Crystal record: Li2PdCl6 (Fm-3m)

Li2PdCl6 was modelled from Cs2PdCl6 (Fm-3m) by replacing Cs by Li.

The geometry is from HSE06 (VASP, 520 eV cutoff) under symmetry constraints. Single-point runs followed with G0W0@r2SCAN (VASP). Values from r2SCAN (VASP) and the machine-learned potential PET-OMAD-S follow a separate relaxation.

Computing times, on virtual CPUs of a shared Intel Xeon server
Method | k-points | One run
HSE06 (VASP) | 3×3×3 | not given
r2SCAN (VASP) | 5×5×5 | not given
r2SCAN (Quantum ESPRESSO) | 5×5×5 | 8.4 min on 2 CPUs
MS1 (VASP) | 5×5×5 | not given
HSEsol (VASP) | 3×3×3 | not given
G0W0@r2SCAN (VASP) | 2×2×2 | not given
evGW0@r2SCAN (VASP) | 2×2×2 | not given
G0W0+BSE (VASP) | 5×5×5 | not given
PET-OMAD-S | n/a | under 1 s on 1 CPU
PBEsol+DMFT (w2dynamics) | 8×8×8 | not given
One run is the wall time to compute the 9-atom cell from scratch, at fixed geometry with those k-points, plus any analysis of its bands, orbitals and charges, which differs between methods. Semilocal runs correct the energies, forces and stresses of HSE06 (VASP) for a coarse k-mesh, and a single run's time leaves them out. The time of a method with +BSE in its name includes its semilocal bands and screening, but not the run whose gap it borrows. DMFT's k-points and times are for primitive cells, which can have fewer atoms, and one run covers its bands and all the iterations of its loop.

A machine-learned potential finds that this structure, once disturbed, distorts and gains at least 157 meV per atom. The G0W0@r2SCAN gap is rough, as its basis and k-mesh aren't fully converged.

The crystal is cubic, Fm-3m (No. 225), with a = 9.488 Å. Its sites are Cl 24e (0, 0, 0.242); Pd 4a (0, 0, 0); Li 8c (1/4, 1/4, 1/4). Pd has 6 Cl at 2.29 Å.

Property | Method and value
Band gap (eV) | HSE06 gives 2.19, G0W0@r2SCAN gives 3.24, r2SCAN gives 1.15
Formation energy (eV/atom) | HSE06 gives −0.902, r2SCAN gives −1.037, PET-OMAD-S gives −0.917
Volume per atom (Å³) | HSE06 gives 23.72, r2SCAN gives 23.38, PET-OMAD-S gives 22.58
Harmonic-mean electron mass (m_e) | r2SCAN gives 0.535
Highest TO phonon at Γ (cm⁻¹) | PET-OMAD-S gives 363

In HSE06 the gap is nearly direct; the valence edge is mainly Cl p. The self-consistent evGW0@r2SCAN in the program VASP gives a band gap of 3.70 eV. Dynamical mean-field theory (PBEsol+DMFT in w2dynamics; U = 5.2 eV and J = 0.7 eV on Pd d; a static U of 4 eV on Cl p) describes the paramagnet at 600 K. Such results depend on U and J, and a gap is typically 0.6 eV off. The paramagnet is an insulator, whose states are 6% Pd d just below the gap and 38% just above. It has a gap of about 1.5 eV and no large unscreened d moment. Excitons were added by the Bethe-Salpeter equation (G0W0+BSE, in VASP), on r2SCAN bands moved rigidly to the gap of G0W0@r2SCAN. In tests, such excitons' binding energies lay 10 to 90% above those of published calculations. The ions are held still. In a polar crystal their screening weakens the real binding, at times severalfold if it is well under 1 eV. In G0W0+BSE, the lowest direct exciton's binding energy is 1.12 eV. The binding energy counts from the smallest direct gap, and that exciton is dark or weak.

At 0 K, PBEsol in the program VASP finds it unstable, with imaginary vibration at the zone centre (down to 182i cm⁻¹).